Relaxed structures from a DFT study of Sn on Pb's site in PbZrO3 (Pbam)

They can include metastable forms and reference structures, such as a clean host or a free molecule. Learned potentials proposed many of the starting structures, and made any amorphous part.

A periodic cell (O96Pb31SnZr32, charge +1, atomic moments summing to 0.8 μB), relaxed in r2SCAN:
160
Lattice="0 11.8259 -8.2202 0 -11.8259 -8.2202 -11.8314 0 -8.2202" pbc="T T T"
Zr -10.314 -1.442 -22.588
O -8.883 0.019 -22.401
O -10.496 -1.823 -20.562
O -10.242 4.063 -20.573
Pb -10.632 1.436 -20.521
O -5.929 -0.003 -18.88
O -8.889 0.023 -18.663
Zr -10.372 -7.387 -18.477
Zr -10.286 -1.468 -18.493
Zr -7.442 1.473 -18.502
Zr -10.406 4.445 -18.507
O -5.707 2.82 -18.252
O -8.669 3.113 -18.285
O -9.054 -3.084 -18.245
O -6.094 -2.827 -18.243
O -11.625 2.806 -18.25
O -11.519 -9.135 -18.069
Sn -10.924 -10.379 -16.441
Pb -7.608 -7.425 -16.441
O -9.995 -7.018 -16.441
O -7.693 -4.779 -16.441
Pb -10.073 -4.39 -16.44
Pb -7.125 -1.525 -16.44
O -10.648 -1.134 -16.44
O -4.741 -1.124 -16.44
O -1.155 1.095 -16.44
O -7.092 1.152 -16.44
Pb -10.603 1.545 -16.441
Pb -4.703 1.535 -16.441
Pb -7.655 4.389 -16.441
O -10.051 4.739 -16.441
O -7.688 7.028 -16.441
Pb -10.1 7.429 -16.44
O -11.518 -9.136 -14.811
O -9.054 8.791 -14.697
O -8.61 -8.663 -14.578
O -9.051 -3.082 -14.637
O -3.116 -3.059 -14.642
O -6.092 -2.829 -14.638
O -11.622 2.804 -14.631
O -5.705 2.819 -14.629
O -8.666 3.114 -14.595
O -2.715 3.124 -14.615
Zr -7.466 -10.355 -14.398
Zr -10.372 -7.387 -14.405
Zr -4.489 -7.372 -14.384
Zr -7.336 -4.439 -14.378
Zr -10.285 -1.468 -14.388
Zr -4.399 -1.467 -14.377
Zr -7.442 1.473 -14.379
Zr -10.405 4.445 -14.374
Zr -4.486 4.456 -14.382
Zr -7.344 7.382 -14.388
Zr -1.572 1.451 -14.327
O -5.938 -5.928 -14.23
O -8.888 0.024 -14.218
O -2.981 0.026 -14.237
O -5.916 5.918 -14.239
O -8.908 -5.89 -14.005
O -2.959 -5.886 -14.017
O -5.929 -0.004 -14.001
O -0.03 0 -13.966
O -8.9 5.939 -14
O -2.963 5.937 -13.999
Pb -4.774 -10.341 -12.363
Pb -1.791 -7.346 -12.352
Pb -10.632 1.436 -12.361
Pb -7.087 10.377 -12.355
O -7.226 -9.975 -12.335
O -4.282 -7.732 -12.331
Pb -7.702 -7.41 -12.348
Pb -10.031 -4.464 -12.336
Pb -4.112 -4.436 -12.319
O -7.566 -4.063 -12.326
O -1.595 -4.075 -12.338
O -10.496 -1.822 -12.318
O -4.59 -1.834 -12.329
Pb -1.175 -1.456 -12.265
Pb -7.087 -1.449 -12.304
Pb -4.774 1.485 -12.298
O -7.226 1.85 -12.326
O -1.301 1.88 -12.336
O -10.242 4.063 -12.308
O -4.282 4.095 -12.33
Pb -7.702 4.416 -12.314
Pb -1.792 4.481 -12.31
Pb -10.031 7.362 -12.323
Pb -4.112 7.39 -12.341
O -7.566 7.764 -12.335
O -4.59 9.992 -12.332
O -8.9 -5.888 -10.661
O -2.962 -5.89 -10.663
O -0.005 -0.002 -10.662
O -8.908 5.934 -10.657
O -5.92 0.004 -10.648
O -2.959 5.939 -10.644
O -8.882 0.017 -10.48
O -0.027 -5.976 -10.399
O -5.917 -5.908 -10.422
O -2.942 0.004 -10.449
O -5.938 5.899 -10.431
O -0.009 5.908 -10.42
Zr -4.487 -7.37 -10.279
Zr -1.411 -4.455 -10.279
Zr -7.344 -4.444 -10.272
Zr -4.375 -1.461 -10.276
Zr -10.314 -1.442 -10.292
Zr -7.467 1.471 -10.263
Zr -1.53 1.486 -10.27
Zr -4.49 4.454 -10.277
Zr -7.337 7.387 -10.283
Zr -1.409 7.395 -10.273
Zr -4.399 10.359 -10.283
O -8.612 3.161 -10.083
O -2.717 -8.704 -10.045
O -3.135 -3.089 -10.045
O -9.057 -3.037 -9.965
O -6.103 -2.819 -10.025
O -0.188 -2.813 -10.047
O -5.697 2.807 -10.043
O -2.753 3.114 -10.038
O -3.119 8.764 -10.019
O -0.144 9.01 -9.922
Pb -1.734 -7.413 -8.221
O -4.115 -7.047 -8.221
O -1.77 -4.762 -8.22
Pb -4.168 -4.368 -8.22
Pb -7.135 -1.544 -8.22
Pb -1.21 -1.533 -8.22
O -4.716 -1.138 -8.221
O -10.698 -0.791 -8.22
O -1.179 1.142 -8.22
O -7.092 1.163 -8.22
Pb -4.697 1.533 -8.221
Pb -1.734 4.411 -8.221
O -4.134 4.785 -8.22
O -1.779 7.051 -8.22
Pb -4.159 7.443 -8.22
Pb -1.299 10.264 -8.22
O -0.142 9.008 -6.519
O -3.133 -3.087 -6.397
O -6.1 -2.821 -6.417
O -0.185 -2.814 -6.394
O -5.695 2.806 -6.399
O -2.75 3.115 -6.402
Zr -1.411 -4.455 -6.162
Zr -4.375 -1.461 -6.165
Zr -1.529 1.486 -6.172
Zr -1.409 7.395 -6.167
O -0.026 -5.976 -6.042
O -2.943 0.005 -5.992
O -0.009 5.907 -6.021
O -5.92 0.003 -5.793
O -0.005 -0.003 -5.779
Pb -1.174 -1.457 -4.174
O -1.595 -4.075 -4.103
O -1.301 1.879 -4.105
O -0.03 0 -2.475
O -2.98 0.025 -2.203
Zr -1.572 1.451 -2.114

A periodic cell (O48Pb15SnZr16, charge +2), relaxed in r2SCAN:
80
Lattice="-5.9157 0 8.2202 5.9157 0 8.2202 0 11.8259 0" pbc="T T T"
O 0.598 2.411 1.3
O -0.124 8.915 1.705
Zr -1.364 7.281 2.029
O -0.037 5.719 2.058
Zr 1.497 10.347 2.08
O -0.109 11.734 2.514
O 1.525 4.051 4.02
Pb 1.766 7.252 4.006
O -1.357 1.847 4.089
Pb -1.748 4.324 4.123
O -1.573 7.708 4.077
O 1.252 9.968 4.111
Pb -1.213 10.287 4.072
Pb 1.115 1.376 4.209
O 2.849 5.995 5.793
O -3.115 6.111 5.808
O -0.255 11.708 5.841
O 2.713 0.105 5.918
O -0.11 5.802 6.046
Zr 4.21 1.404 6.058
Zr 1.419 4.415 6.098
Zr -1.427 7.358 6.132
Zr -1.584 1.521 6.202
Zr 1.474 10.268 6.163
O 0.229 2.728 6.322
O 3.191 3.152 6.276
O -2.602 3.31 6.285
O 2.878 8.836 6.475
O -0.116 8.908 6.468
O -2.994 8.994 6.521
O -3.401 0.496 6.564
Sn -5.077 1.186 7.78
O 4.658 1.116 8.142
Pb 4.217 4.373 8.13
O -1.157 1.258 8.231
Pb 1.227 1.487 8.231
Pb -1.607 4.44 8.198
O 1.783 4.67 8.186
O -4.005 4.81 8.186
O -1.745 7.031 8.214
O 4.138 7.01 8.193
Pb -4.15 7.383 8.204
Pb 1.787 7.378 8.196
Pb 4.552 10.133 8.236
Pb -1.261 10.265 8.15
O 1.192 10.701 8.216
O -4.861 11.03 8.315
O -3.115 8.781 10.015
O 2.837 8.783 10.005
O 0.298 2.736 10.14
O -2.602 3.19 10.14
O 3.318 3.16 10.087
Zr -4.438 4.276 10.146
Zr -1.547 1.436 10.249
Zr 4.406 1.401 10.239
Zr 1.482 4.415 10.25
O -0.194 9.021 10.16
Zr 1.548 10.354 10.25
O 2.916 0.078 10.34
Zr -1.421 7.338 10.256
O -0.016 5.851 10.416
O -2.931 11.77 10.506
O -3.011 5.915 10.601
O 2.888 5.992 10.601
O -0.023 11.807 10.612
Pb -1.246 10.294 12.069
Pb 1.147 1.504 12.242
Pb -1.767 4.377 12.217
Pb 1.805 7.336 12.208
O -1.281 1.825 12.324
O 1.647 4.091 12.333
O -1.662 7.731 12.316
O 1.422 10.185 12.377
O -0.082 0.045 14.22
O -0.089 5.804 14.261
Zr -1.43 7.341 14.339
Zr 1.473 4.467 14.382
Zr 1.44 10.326 14.377
O 0.351 2.705 14.732
O -0.064 8.941 14.724

A periodic cell (O96Pb31SnZr32, charge +2), relaxed in r2SCAN:
160
Lattice="0 11.8259 -8.2202 0 -11.8259 -8.2202 -11.8314 0 -8.2202" pbc="T T T"
Zr -10.333 -1.433 -22.544
O -8.903 0.05 -22.4
O -10.296 4.064 -20.603
O -10.493 -1.806 -20.52
Pb -10.619 1.398 -20.466
O -6.005 -0.026 -18.855
O -8.96 0.087 -18.619
Zr -10.362 -7.334 -18.468
Zr -10.299 -1.469 -18.462
Zr -7.46 1.488 -18.478
Zr -10.42 4.454 -18.521
O -8.673 3.16 -18.296
O -9.018 -3.027 -18.193
O -6.077 -2.851 -18.19
O -11.631 2.811 -18.245
O -5.713 2.825 -18.247
O -1.244 1.129 -16.474
Pb -7.534 -7.34 -16.426
O -9.947 -6.963 -16.443
O -7.703 -4.776 -16.424
Pb -10.062 -4.39 -16.423
Pb -7.14 -1.511 -16.43
O -10.676 -1.137 -16.409
O -4.75 -1.09 -16.418
O -7.101 1.2 -16.421
Pb -10.621 1.543 -16.439
Pb -4.726 1.534 -16.418
Pb -7.669 4.407 -16.445
O -10.069 4.745 -16.442
O -7.715 7.023 -16.432
Pb -10.097 7.42 -16.403
O -11.227 -9.361 -15.108
O -9.06 8.81 -14.672
O -9.061 -3.059 -14.605
O -3.115 -3.017 -14.634
O -6.108 -2.812 -14.606
O -11.618 2.795 -14.591
O -8.664 3.145 -14.585
O -2.613 3.175 -14.562
O -8.521 -8.583 -14.506
Zr -10.357 -7.492 -14.472
O -5.681 2.805 -14.536
Zr -7.463 -10.347 -14.372
Zr -4.49 -7.358 -14.361
Zr -7.349 -4.43 -14.361
Zr -10.285 -1.433 -14.367
Zr -4.402 -1.434 -14.369
Zr -1.515 1.429 -14.374
Zr -7.461 1.496 -14.362
Zr -10.404 4.456 -14.375
Zr -4.47 4.46 -14.372
Zr -7.34 7.382 -14.384
O -8.904 0.054 -14.265
O -5.975 -5.936 -14.213
O -2.988 0.073 -14.227
O -5.902 5.926 -14.238
O -8.958 -5.875 -14.007
O -2.992 -5.849 -13.999
O -5.962 0.002 -14.001
O -8.927 5.976 -14.009
O -2.98 5.97 -13.985
O -0.086 -0.035 -13.861
Pb -7.701 -7.432 -12.383
Pb -10.054 -4.545 -12.401
Pb -7.069 -1.467 -12.377
Pb -10.703 1.517 -12.37
O -1.264 1.938 -12.352
Pb -10.046 7.38 -12.359
Pb -4.134 7.383 -12.379
Pb -7.123 10.397 -12.36
Pb -4.803 -10.312 -12.348
O -7.25 -9.953 -12.308
O -4.292 -7.69 -12.302
Pb -1.812 -7.327 -12.32
Pb -4.124 -4.438 -12.297
O -1.612 -4.078 -12.317
O -7.577 -4.049 -12.312
O -4.657 -1.793 -12.31
Pb -4.817 1.535 -12.267
O -7.336 1.804 -12.276
O -10.236 4.077 -12.303
O -4.276 4.097 -12.313
Pb -7.707 4.401 -12.269
Pb -1.768 4.424 -12.316
O -7.547 7.785 -12.335
O -4.622 9.979 -12.321
O -10.444 -1.635 -12.249
Pb -1.208 -1.447 -12.237
O -8.948 6.014 -10.678
O -8.983 -5.798 -10.65
O -3.006 -5.835 -10.622
O -6.108 -0.055 -10.558
O -0.057 -0.006 -10.636
O -3.02 6.008 -10.586
O -3.029 0.086 -10.476
Zr -1.695 -10.379 -10.357
O -0.052 -5.961 -10.383
O -5.955 -5.899 -10.384
O -6 5.865 -10.398
O -0.059 5.893 -10.41
Zr -4.519 -7.348 -10.258
Zr -7.36 -4.425 -10.263
Zr -1.419 -4.432 -10.265
Zr -4.414 -1.431 -10.252
Zr -1.547 1.506 -10.285
Zr -4.49 4.478 -10.269
Zr -7.354 7.404 -10.29
Zr -1.438 7.385 -10.272
Zr -4.446 10.345 -10.282
Zr -10.4 -1.473 -10.249
Zr -7.5 1.534 -10.189
O -2.722 -8.643 -10.069
O -5.705 2.8 -10.061
O -2.74 3.161 -10.057
O -8.544 3.305 -10.091
O -3.128 -3.017 -10.016
O -6.061 -2.859 -9.955
O -0.18 -2.809 -10.018
O -3.083 8.831 -9.958
O -8.972 -2.864 -9.868
O -11.48 2.731 -9.891
O -0.103 9.014 -9.889
O -9.314 0.505 -9.842
Sn -10.983 1.223 -8.608
Pb -1.718 -7.413 -8.242
O -4.11 -7.072 -8.2
O -1.76 -4.732 -8.199
Pb -4.177 -4.346 -8.224
Pb -7.159 -1.537 -8.234
Pb -1.226 -1.522 -8.204
O -4.699 -1.081 -8.203
O -1.221 1.172 -8.226
O -7.059 1.267 -8.168
Pb -4.691 1.556 -8.192
Pb -1.732 4.429 -8.214
O -4.151 4.766 -8.203
O -1.781 7.068 -8.202
Pb -4.159 7.458 -8.214
Pb -1.38 10.223 -8.178
O -10.811 -0.775 -8.103
O -0.148 8.999 -6.485
O -3.134 -3.072 -6.36
O -6.1 -2.821 -6.446
O -2.747 3.141 -6.363
O -0.223 -2.782 -6.263
O -5.658 2.799 -6.313
Zr -1.403 -4.505 -6.157
Zr -4.4 -1.462 -6.162
Zr -1.549 1.494 -6.185
O -0.046 -6.057 -6.063
Zr -1.415 7.398 -6.144
O -0.02 5.911 -6.014
O -2.936 -0.015 -5.949
O -5.939 0.007 -5.758
O -0.032 0.007 -5.808
Pb -1.252 -1.516 -4.335
O -1.618 -4.057 -4.089
O -1.302 1.868 -4.103
O -3.109 0.076 -2.244
O -0.06 0.098 -2.229

A periodic cell (O48Pb15SnZr16, charge +2), relaxed in r2SCAN:
80
Lattice="-5.9157 0 8.2202 5.9157 0 8.2202 0 11.8259 0" pbc="T T T"
O 0.494 2.486 1.454
O -0.054 8.909 1.654
O -0.059 5.731 2.14
Zr -1.356 7.324 2.083
Zr 1.51 10.364 2.123
O -0.1 11.746 2.489
O -1.251 1.915 4.107
O 1.572 4.095 4.075
Pb 1.778 7.258 4.11
O -1.596 7.731 4.113
O 1.351 9.958 4.126
Pb 1.187 1.381 4.173
Pb -1.744 4.359 4.164
Pb -1.245 10.358 4.22
O -3.042 6.027 5.828
O -0.041 11.793 5.787
O 2.821 0.066 5.94
O 2.877 6.022 5.856
O -2.951 0.044 5.957
O -0.053 5.844 6.05
Zr 4.234 1.427 6.077
Zr 1.439 4.421 6.149
Zr -1.531 1.471 6.185
Zr -4.427 4.453 6.216
Zr -1.412 7.358 6.184
Zr 1.503 10.294 6.191
Zr -4.39 10.374 6.157
O -2.653 3.19 6.326
O 3.22 3.163 6.317
O 0.257 2.764 6.402
O -0.155 8.979 6.421
O 2.913 8.852 6.549
O -3.051 8.885 6.565
Sn -5.262 1.262 8.014
O -1.226 1.19 8.239
O 4.546 1.151 8.232
Pb -1.63 4.383 8.225
Pb 4.215 4.389 8.216
O 1.804 4.699 8.235
O -4.002 4.79 8.234
O -1.697 7.031 8.244
O 4.163 7.02 8.237
Pb 1.822 7.345 8.246
Pb -4.172 7.441 8.238
Pb 4.478 10.066 8.239
Pb -1.289 10.247 8.222
O 1.21 10.697 8.248
Pb 1.209 1.495 8.251
O -4.554 11.246 8.316
O -3.069 8.837 9.971
O 2.899 8.842 9.992
O 0.27 2.758 10.107
O -2.618 3.181 10.176
O 3.28 3.175 10.163
Zr -4.434 4.341 10.211
O -0.195 9.022 10.175
Zr -1.535 1.429 10.283
Zr 1.463 4.416 10.305
Zr -1.425 7.333 10.28
Zr 1.527 10.343 10.282
Zr 4.341 1.411 10.35
O 2.864 0.091 10.519
O -0.033 5.848 10.462
O -3.021 5.953 10.641
O 2.878 6.026 10.611
O -2.913 11.791 10.624
O -0.013 11.821 10.643
Pb -1.257 10.26 12.115
Pb 1.198 1.448 12.287
Pb -1.756 4.375 12.26
Pb 1.814 7.301 12.303
O -1.248 1.847 12.364
O 1.615 4.093 12.376
O -1.654 7.76 12.355
O 1.333 10.099 12.394
O -0.044 5.823 14.291
O 0.05 0.156 14.359
Zr -1.387 7.357 14.385
O -0.071 8.965 14.806
O 0.347 2.731 14.894

A periodic cell (O96Pb31SnZr32, charge +2), relaxed in r2SCAN:
160
Lattice="0 11.8259 -8.2202 0 -11.8259 -8.2202 -11.8314 0 -8.2202" pbc="T T T"
Zr -10.33 -1.412 -22.568
O -8.862 0.031 -22.277
O -10.494 -1.796 -20.557
O -10.292 4.061 -20.6
Pb -10.605 1.417 -20.509
O -5.975 -0.009 -18.886
O -8.923 0.065 -18.671
Zr -10.356 -7.351 -18.473
Zr -10.29 -1.46 -18.485
Zr -7.451 1.491 -18.496
Zr -10.409 4.452 -18.523
O -5.707 2.827 -18.266
O -8.668 3.145 -18.312
O -9.039 -3.055 -18.245
O -6.06 -2.847 -18.192
O -11.625 2.818 -18.238
O -11.537 -9.041 -17.994
Sn -11.196 -10.518 -16.656
Pb -7.573 -7.401 -16.454
O -9.965 -6.954 -16.443
O -7.714 -4.761 -16.434
Pb -10.058 -4.388 -16.427
Pb -7.119 -1.518 -16.434
O -10.651 -1.15 -16.427
O -4.753 -1.055 -16.434
O -7.097 1.188 -16.437
O -1.387 1.172 -16.437
Pb -4.707 1.52 -16.444
Pb -10.61 1.567 -16.436
Pb -7.668 4.409 -16.446
O -10.062 4.725 -16.443
O -7.691 7.022 -16.441
Pb -10.131 7.46 -16.428
O -11.357 -9.284 -15.004
O -3.04 -2.956 -14.739
O -6.062 -2.849 -14.665
O -9.045 8.84 -14.718
O -8.563 -8.621 -14.557
O -9.058 -3.052 -14.597
O -11.611 2.805 -14.612
O -5.682 2.817 -14.598
O -8.651 3.152 -14.567
O -2.646 3.201 -14.54
Zr -7.465 -10.348 -14.39
Zr -10.359 -7.441 -14.449
Zr -4.49 -7.358 -14.382
Zr -7.342 -4.427 -14.37
Zr -4.424 -1.454 -14.362
Zr -10.278 -1.427 -14.385
Zr -7.438 1.494 -14.376
Zr -10.409 4.464 -14.376
Zr -4.48 4.461 -14.39
Zr -7.35 7.395 -14.396
Zr -1.593 1.436 -14.314
O -5.985 -5.953 -14.229
O -8.914 0.075 -14.205
O -3.046 0.089 -14.175
O -5.924 5.921 -14.229
O -8.954 -5.875 -14.01
O -2.987 -5.829 -14.025
O -5.961 -0.004 -13.987
O -0.086 -0.014 -13.962
O -8.922 5.969 -14.002
O -2.988 5.997 -14.006
Pb -4.795 -10.318 -12.37
Pb -7.688 -7.417 -12.376
Pb -1.804 -7.326 -12.354
Pb -10.034 -4.513 -12.376
Pb -10.641 1.481 -12.401
Pb -4.149 7.354 -12.376
Pb -7.146 10.416 -12.388
O -7.216 -9.938 -12.327
O -4.3 -7.684 -12.326
Pb -4.137 -4.456 -12.279
O -7.576 -4.054 -12.325
O -1.6 -4.049 -12.344
O -4.588 -1.836 -12.329
O -10.549 -1.681 -12.276
Pb -7.106 -1.423 -12.263
Pb -4.771 1.504 -12.299
O -7.233 1.886 -12.323
O -1.272 1.936 -12.339
O -10.248 4.058 -12.304
O -4.284 4.15 -12.327
Pb -7.691 4.421 -12.343
Pb -1.782 4.431 -12.318
Pb -10.032 7.378 -12.329
O -7.563 7.779 -12.337
O -4.573 9.981 -12.331
Pb -1.211 -1.438 -12.225
O -2.98 -5.85 -10.661
O -8.941 -5.844 -10.671
O -5.916 0.021 -10.655
O -0.015 0.016 -10.656
O -8.916 5.964 -10.661
O -3.005 6.035 -10.597
O -8.852 0.027 -10.482
O -2.936 0.023 -10.472
Zr -1.692 -10.365 -10.391
O -0.036 -5.963 -10.407
O -5.927 -5.881 -10.42
O -5.966 5.892 -10.414
O -0.025 5.916 -10.422
Zr -4.507 -7.354 -10.272
Zr -7.365 -4.427 -10.269
Zr -1.407 -4.436 -10.285
Zr -10.325 -1.421 -10.288
Zr -4.377 -1.441 -10.273
O -11.769 0.218 -10.327
Zr -7.467 1.493 -10.266
Zr -1.525 1.513 -10.278
Zr -4.485 4.477 -10.275
Zr -7.34 7.4 -10.29
Zr -1.404 7.406 -10.278
Zr -4.442 10.356 -10.305
O -2.718 -8.648 -10.093
O -0.2 -2.781 -10.067
O -2.733 3.16 -10.077
O -3.131 -3.064 -10.032
O -6.109 -2.805 -10.033
O -5.693 2.828 -10.033
O -8.638 3.156 -10.048
O -9.035 -2.956 -9.895
O -3.04 8.88 -9.897
O -0.115 9.038 -9.857
Pb -1.712 -7.415 -8.245
O -4.104 -7.054 -8.219
O -1.743 -4.739 -8.218
Pb -4.16 -4.343 -8.216
Pb -7.169 -1.536 -8.24
Pb -1.223 -1.508 -8.219
O -4.71 -1.115 -8.225
O -7.114 1.183 -8.208
O -1.201 1.171 -8.229
Pb -4.707 1.551 -8.223
Pb -1.721 4.443 -8.22
O -4.125 4.771 -8.213
O -1.748 7.049 -8.217
Pb -4.145 7.441 -8.233
Pb -1.473 10.162 -8.226
O -10.485 -0.551 -8.144
O -0.097 9 -6.583
O -3.113 -3.052 -6.402
O -6.095 -2.821 -6.433
O -5.672 2.8 -6.38
O -2.732 3.149 -6.357
O -0.238 -2.756 -6.283
Zr -1.411 -4.489 -6.17
Zr -4.393 -1.46 -6.171
Zr -1.539 1.491 -6.187
Zr -1.402 7.416 -6.16
O -0.055 -6.032 -6.063
O -2.931 -0.006 -5.997
O -0.027 5.91 -6.008
O -5.926 0.011 -5.774
O -0.007 0.029 -5.834
Pb -1.228 -1.56 -4.347
O -1.604 -4.026 -4.097
O -1.275 1.849 -4.11
O -3.07 0.067 -2.25

A periodic cell (O48Pb15SnZr16, charge +2), relaxed in r2SCAN:
80
Lattice="-5.9157 0 8.2202 5.9157 0 8.2202 0 11.8259 0" pbc="T T T"
O 0.381 2.624 1.582
O -0.078 8.926 1.66
Zr -1.399 7.335 2.092
Zr 1.499 10.364 2.117
O -0.079 5.773 2.18
O -0.039 0.029 2.294
O -1.281 1.865 4.116
O 1.58 4.077 4.101
O -1.657 7.742 4.121
O 1.326 10.017 4.101
Pb 1.178 1.401 4.162
Pb -1.773 4.354 4.19
Pb 1.786 7.284 4.168
Pb -1.264 10.295 4.288
O -3.052 5.959 5.836
O -0.042 11.792 5.801
O 2.836 0.062 5.944
O 2.869 5.995 5.856
O -2.955 11.81 5.88
O -0.057 5.835 6.032
Zr 4.296 1.392 6.11
Zr -1.55 1.433 6.195
Zr -4.441 4.376 6.245
Zr 1.429 4.402 6.169
Zr -1.442 7.333 6.197
Zr 1.498 10.307 6.2
O 3.246 3.15 6.318
O -2.65 3.166 6.321
O -0.196 8.989 6.348
O 0.239 2.748 6.403
O -3.081 8.84 6.541
O 2.885 8.823 6.501
O 4.566 1.111 8.242
O -1.242 1.152 8.242
Pb 1.194 1.484 8.237
Pb -1.649 4.373 8.246
Pb 4.189 4.391 8.247
O 1.794 4.693 8.241
O -4.04 4.765 8.241
O -1.715 7.012 8.24
O 4.143 6.99 8.241
Pb 1.793 7.329 8.247
Pb -4.191 7.442 8.246
Pb 4.458 10.056 8.246
Pb -1.308 10.226 8.247
O 1.19 10.69 8.234
O -4.582 11.258 8.21
Sn -5.252 1.292 8.335
O 2.893 8.833 9.942
O -3.075 8.858 9.926
O 0.233 2.754 10.063
O -2.675 3.16 10.14
O -0.175 8.968 10.081
O 3.223 3.151 10.155
Zr -1.545 1.456 10.294
Zr -4.438 4.423 10.26
Zr 1.424 4.401 10.322
Zr -1.432 7.342 10.291
Zr 1.487 10.291 10.285
Zr 4.252 1.399 10.392
O -0.059 5.836 10.438
O 2.817 0.054 10.53
O -2.965 0.015 10.573
O -3.058 5.99 10.646
O 2.858 6.008 10.621
O -0.05 11.781 10.696
Pb -1.275 10.345 12.237
Pb 1.181 1.373 12.33
Pb -1.768 4.363 12.338
Pb 1.766 7.26 12.343
O -1.269 1.892 12.371
O 1.569 4.074 12.39
O -1.635 7.722 12.364
O 1.356 9.959 12.36
O -0.103 11.751 14.028
O -0.087 5.73 14.307
Zr 1.494 10.352 14.347
Zr -1.386 7.324 14.395
O -0.068 8.9 14.831
O 0.452 2.517 14.955

A periodic cell (O96Pb31SnZr32, charge +2), relaxed in r2SCAN:
160
Lattice="0 11.8259 -8.2202 0 -11.8259 -8.2202 -11.8314 0 -8.2202" pbc="T T T"
Zr -10.328 -1.423 -22.576
O -8.888 0.055 -22.376
O -10.526 -1.749 -20.584
O -10.254 4.051 -20.578
Pb -10.626 1.451 -20.515
O -5.963 -0.012 -18.895
O -8.91 0.056 -18.672
Zr -10.35 -7.408 -18.45
Zr -10.286 -1.443 -18.486
Zr -7.443 1.484 -18.502
Zr -10.407 4.451 -18.507
O -9.054 -3.061 -18.265
O -5.69 2.815 -18.275
O -8.653 3.142 -18.306
O -6.075 -2.849 -18.224
O -11.622 2.807 -18.25
Pb -7.567 -7.417 -16.436
O -9.974 -6.976 -16.438
O -7.706 -4.766 -16.442
Pb -10.061 -4.385 -16.444
Pb -7.13 -1.52 -16.443
O -10.655 -1.145 -16.446
O -4.754 -1.076 -16.442
O -7.097 1.171 -16.441
O -1.349 1.151 -16.438
Pb -4.717 1.525 -16.438
Pb -10.604 1.561 -16.441
Pb -7.666 4.404 -16.435
O -10.059 4.72 -16.437
O -7.688 7.017 -16.44
Pb -10.134 7.455 -16.444
Sn -11.166 -10.492 -16.338
O -11.453 -9.15 -14.874
O -3.049 -2.967 -14.736
O -6.074 -2.85 -14.666
O -9.038 8.848 -14.746
O -8.604 -8.655 -14.601
O -9.044 -3.061 -14.633
O -11.621 2.808 -14.637
O -5.7 2.82 -14.611
O -8.66 3.142 -14.569
O -2.692 3.177 -14.56
Zr -7.465 -10.344 -14.395
Zr -10.344 -7.364 -14.408
Zr -4.489 -7.361 -14.386
Zr -7.342 -4.436 -14.37
Zr -10.292 -1.458 -14.397
Zr -4.444 -1.48 -14.359
Zr -7.448 1.482 -14.381
Zr -10.408 4.448 -14.364
Zr -4.497 4.464 -14.384
Zr -7.355 7.39 -14.395
Zr -1.666 1.433 -14.277
O -5.965 -5.939 -14.235
O -8.917 0.054 -14.211
O -3.075 0.063 -14.168
O -0.021 0.091 -14.164
O -5.93 5.924 -14.237
O -8.925 -5.873 -14
O -2.999 -5.812 -14.048
O -5.971 -0.015 -13.986
O -8.929 5.969 -13.99
O -2.986 5.976 -14.005
Pb -4.778 -10.33 -12.362
Pb -10.609 1.424 -12.365
Pb -4.142 7.357 -12.375
Pb -7.108 10.389 -12.386
O -7.231 -9.947 -12.335
O -4.285 -7.692 -12.334
Pb -7.686 -7.41 -12.323
Pb -1.787 -7.383 -12.337
Pb -10.027 -4.463 -12.333
Pb -4.152 -4.475 -12.282
O -7.571 -4.053 -12.322
O -1.603 -4.039 -12.339
O -4.587 -1.853 -12.325
O -10.499 -1.798 -12.317
Pb -7.128 -1.433 -12.271
Pb -4.79 1.494 -12.294
O -7.229 1.88 -12.328
O -1.285 1.883 -12.331
O -10.275 4.048 -12.289
O -4.29 4.136 -12.328
Pb -7.69 4.408 -12.31
Pb -1.798 4.463 -12.31
Pb -10.029 7.334 -12.306
O -7.58 7.769 -12.338
O -4.59 9.982 -12.333
Pb -1.214 -1.516 -12.158
O -8.919 -5.864 -10.661
O -2.987 -5.845 -10.66
O -5.926 0.006 -10.656
O -8.945 5.947 -10.653
O -8.881 0.041 -10.557
O -0.014 0.012 -10.643
O -2.993 6.001 -10.621
O -2.939 -0.004 -10.464
O -0.056 -6.026 -10.391
O -5.927 -5.91 -10.431
O -5.975 5.881 -10.429
O -0.018 5.907 -10.424
Zr -4.487 -7.367 -10.275
Zr -1.41 -4.476 -10.273
Zr -7.35 -4.438 -10.262
Zr -4.387 -1.464 -10.269
Zr -10.33 -1.422 -10.318
Zr -7.466 1.474 -10.267
Zr -1.536 1.489 -10.257
Zr -4.494 4.463 -10.274
Zr -7.344 7.39 -10.29
Zr -1.401 7.401 -10.281
Zr -4.434 10.356 -10.296
O -2.663 -8.641 -10.111
O -0.218 -2.781 -10.114
O -2.74 3.143 -10.069
O -8.577 3.188 -10.081
O -3.121 -3.069 -10.033
O -6.1 -2.824 -10.014
O -5.686 2.808 -10.044
O -9.046 -2.994 -9.937
O -3.051 8.855 -9.934
O -0.103 9.002 -9.848
O -11.383 2.571 -9.717
O -10.518 -0.547 -8.253
Pb -1.725 -7.405 -8.209
O -4.103 -7.064 -8.222
O -1.753 -4.758 -8.221
Pb -4.162 -4.35 -8.215
Pb -7.157 -1.55 -8.211
Pb -1.232 -1.531 -8.217
O -4.709 -1.123 -8.218
O -7.121 1.175 -8.224
O -1.2 1.154 -8.215
Pb -4.711 1.543 -8.219
Pb -1.723 4.428 -8.222
O -4.129 4.779 -8.222
O -1.757 7.054 -8.22
Pb -4.146 7.422 -8.219
Pb -1.472 10.151 -8.213
O -0.109 9.015 -6.586
O -3.12 -3.064 -6.414
O -6.099 -2.821 -6.418
O -0.192 -2.801 -6.376
O -5.691 2.816 -6.407
O -2.738 3.148 -6.375
Zr -1.407 -4.454 -6.158
Zr -4.38 -1.455 -6.168
Zr -1.53 1.5 -6.171
Zr -1.404 7.395 -6.159
O -0.046 -5.995 -6.042
O -2.945 0.014 -5.967
O -0.019 5.909 -6.013
O -5.925 0.008 -5.789
O -0.02 0.003 -5.781
Pb -1.215 -1.451 -4.224
O -1.6 -4.052 -4.1
O -1.278 1.913 -4.102
O -0.082 -0.008 -2.443
O -3.057 0.074 -2.269
Zr -1.618 1.429 -2.139
